Relaxed structures: AgGaS2

In AgGaS2, one Ga atom in 8 was replaced by Zn or Ge. All runs used one cell of 32 atoms, in which the atoms and the lattice relaxed.

Zn substituting for Ga in AgGaS2 (I-42d), 1 in 8, spin-polarized, relaxed in PBE (GPAW):
{"group": "I-4", "cell": {"a": 8.168, "c": 21.35}, "sites": [["Ag", "4e", 0, 0, 0.2476], ["Ag", "4f", 0, 0.5, 0.0035], ["Ag", "8g", 0.2468, 0.2515, 0.1243], ["Ga", "2b", 0, 0, 0.5], ["Ga", "2c", 0, 0.5, 0.25], ["Ga", "2d", 0, 0.5, 0.75], ["Ga", "8g", 0.2473, 0.2524, 0.3758], ["S", "8g", 0.0154, 0.7657, 0.5624], ["S", "8g", 0.0158, 0.264, 0.3114], ["S", "8g", 0.0171, 0.7656, 0.0629], ["S", "8g", 0.0171, 0.2679, 0.8135], ["Zn", "2a", 0, 0, 0]]}

Ge substituting for Ga in AgGaS2 (I-42d), 1 in 8, relaxed in PBE (GPAW):
{"group": "I-4", "cell": {"a": 8.191, "c": 21.525}, "sites": [["Ag", "4e", 0, 0, 0.2475], ["Ag", "4f", 0, 0.5, 0.5005], ["Ag", "8g", 0.2471, 0.7519, 0.8754], ["Ga", "2b", 0, 0, 0.5], ["Ga", "2c", 0, 0.5, 0.25], ["Ga", "2d", 0, 0.5, 0.75], ["Ga", "8g", 0.2433, 0.2467, 0.3733], ["Ge", "2a", 0, 0, 0], ["S", "8g", 0.0115, 0.2643, 0.3108], ["S", "8g", 0.0161, 0.7679, 0.5628], ["S", "8g", 0.0199, 0.2687, 0.8131], ["S", "8g", 0.02, 0.7586, 0.0644]]}
